Computed properties of Ta3VO8 (C222)

Ta3VO8 was modelled from Nb3VO8 (C222; itself made from NbO2 by substitution) by replacing Nb by Ta.

How was it computed?
Structure relaxed by PBEsol in the program VASP. Relaxed separately: the machine-learned potential SevenNet-0.

Computing times, on virtual CPUs of a shared server
Method | k-points | One run
PBEsol (VASP) | 7×7×6 | 3.2 min on 4 CPUs
SevenNet-0 | n/a | under 1 s on 1 CPU
One run is the wall time to compute the 12-atom cell from scratch, at fixed geometry with those k-points, plus any analysis of its bands, orbitals and charges, which differs between methods.

The density of states is a broadened average over interpolated bands, and can be 20% or more from the value at the Fermi level itself. The properties listed below are for a state without spin. A further run found that under PBEsol a magnetic state lies lower, so the missing moment comes from the set-up and isn't that functional's prediction.

Where are the atoms?
The crystal is orthorhombic (C222). Its primitive cell in fractional coordinates:
a, b, c = 5.159, 5.159, 5.614 Å; α, β, γ = 90°, 90°, 114.08°
O 0.2433 0.2607 0.2508
O 0.7622 0.2378 0
O 0.7567 0.7393 0.2508
O 0.2378 0.7622 0
O 0.7393 0.7567 0.7492
O 0.2545 0.7455 0.5
O 0.2607 0.2433 0.7492
O 0.7455 0.2545 0.5
V 0.5 0.5 0.5
Ta 0 0 0
Ta 0 0.5 0.2637
Ta 0.5 0 0.7363

What does the calculation predict?
Property | Method and value
Formation energy (eV/atom) | PBEsol gives −2.650
Volume per atom (Å³) | PBEsol gives 11.37, SevenNet-0 gives 13.22
Bulk modulus (GPa) | SevenNet-0 gives 133
Density of states within 0.4 eV of E_F (states/eV per atom) | PBEsol gives 0.30

It has no band gap in PBEsol, and the states at the Fermi level are mainly V d and Ta d.

What is known of its stability?
At 0 K, SevenNet-0 finds no imaginary vibration at the zone centre.